Cubic Hf3InN from first principles

Hf3InN was built from Ti3InN (Pm-3m) by replacing Ti by Hf.

The geometry is from r2SCAN (our DFT code, 500 eV cutoff) under symmetry constraints. Values from the hybrid HSE06 (our DFT code), PBEsol (our DFT code) and the machine-learned potential MACE-MPA-0 follow a separate relaxation.

Computing times, on virtual CPUs of a shared AMD EPYC server
Method | k-points | One run
r2SCAN (our DFT code) | 10×10×10 | 30 s on 1 CPU
r2SCAN (VASP) | 10×10×10 | not given
PBEsol (our DFT code) | 10×10×10 | 16 s on 1 CPU
mTASK (VASP) | 10×10×10 | not given
r2SCAN+rVV10 (our DFT code) | 10×10×10 | 17 s on 1 CPU
HSE06 (our DFT code) | 10×10×10 | 28 s on 12 CPUs
HISS (our DFT code) | 10×10×10 | 31 s on 12 CPUs
MACE-MPA-0 | n/a | under 1 s on 1 CPU
One run is the wall time to compute the 5-atom cell from scratch, at fixed geometry with those k-points, plus any analysis of its bands, orbitals and charges, which differs between methods.

A machine-learned potential finds that this structure, once disturbed, distorts and gains at least 19 meV per atom.

Cubic, Pm-3m (No. 221), with a = 4.453 Å
N 1b (1/2, 1/2, 1/2)
Hf 3c (0, 1/2, 1/2)
In 1a (0, 0, 0)

At 0 K, r2SCAN finds no imaginary vibration at the zone centre, though HSE06 finds it unstable against strain.

Property | r2SCAN | HSE06 | PBEsol | MACE-MPA-0
Formation energy (eV/atom) | −0.795 | −0.727 | −0.816 | −0.820
Volume per atom (Å³) | 17.66 | 17.72 | 17.29 | 17.66
Bulk modulus (GPa) | n/a | n/a | 158 | 155
Shear modulus (GPa) | n/a | n/a | 14 | 74
Debye temperature from elasticity (K) | n/a | n/a | 137 | 310
Highest TO phonon at Γ (cm⁻¹) | 457 | 442 | 493 | 331

It has no band gap in r2SCAN. It has none in HSE06 or HISS either.